Relaxed structures: Ti3Ta2NbC6

Films of Ti3Ta2NbC6 with (100) faces were cut to different thicknesses. Each has the bulk's composition, and bare surfaces. Indices refer to the conventional cell of the ordered crystal (C2/m). The in-plane lattice was held at the bulk's, and all atoms relaxed.

The (100) surface of Ti3Ta2NbC6 (C2/m), 4.7 Å film, relaxed in PBE (GPAW):
12
Lattice="8.8197 0 0 0 3.1243 0 0 0 16.1728" pbc="T T F"
C 2.172 0 6.515
C 6.619 0 6.51
Ta 0.016 0 6.684
Ti 4.364 0 6.66
C 4.362 1.562 8.048
C 0.014 1.562 8.125
Ti 2.188 1.562 8.086
Nb 6.598 1.562 8.086
Ti 0.012 0 9.513
Ta 4.361 0 9.489
C 2.205 0 9.658
C 6.578 0 9.663

The (100) surface of Ti3Ta2NbC6 (C2/m), 9.3 Å film, relaxed in PBE (GPAW):
24
Lattice="8.8197 0 0 0 3.1243 0 0 0 20.8474" pbc="T T F"
C 2.177 0 6.545
C 6.636 0 6.518
Ta 0.031 0 6.691
Ti 4.324 0 6.68
C 4.355 1.562 8.017
Nb 6.581 1.562 7.99
C 0.005 1.562 8.079
Ti 2.191 1.562 8.08
C 2.168 0 9.637
Ta 4.401 0 9.657
C 6.603 0 9.661
Ti 8.78 0 9.688
Ta 2.164 1.562 11.19
C 4.397 1.562 11.211
Ti 6.605 1.562 11.159
C 8.781 1.562 11.187
C 2.21 0 12.83
Ti 4.374 0 12.767
C 6.56 0 12.768
Nb 8.804 0 12.857
Ti 2.241 1.562 14.168
Ta 6.534 1.562 14.157
C 4.388 1.562 14.302
C 8.748 1.562 14.33

The (100) surface of Ti3Ta2NbC6 (C2/m), 14.0 Å film, relaxed in PBE (GPAW):
36
Lattice="8.8197 0 0 0 3.1243 0 0 0 25.5219" pbc="T T F"
C 2.175 0 6.547
C 6.623 0 6.52
Ta 0.029 0 6.681
Ti 4.329 0 6.679
C 4.357 1.562 8.013
Nb 6.582 1.562 7.973
C 0.001 1.562 8.073
Ti 2.189 1.562 8.05
C 2.172 0 9.637
Ta 4.406 0 9.635
C 6.598 0 9.667
Ti 8.772 0 9.655
Ta 2.176 1.562 11.181
C 4.395 1.562 11.221
Ti 6.585 1.562 11.183
C 8.776 1.562 11.184
C 6.566 0 12.749
C 2.187 0 12.773
Ti 4.377 0 12.761
Nb 8.786 0 12.761
Ti 2.168 1.562 14.339
C 4.358 1.562 14.3
Ta 6.577 1.562 14.341
C 8.797 1.562 14.338
C 2.156 0 15.855
Ta 4.347 0 15.887
C 6.582 0 15.884
Ti 8.8 0 15.867
C 8.752 1.562 17.449
Nb 2.171 1.562 17.549
C 4.396 1.562 17.508
Ti 6.564 1.562 17.472
Ti 4.424 0 18.843
Ta 8.724 0 18.84
C 2.13 0 19.002
C 6.578 0 18.974
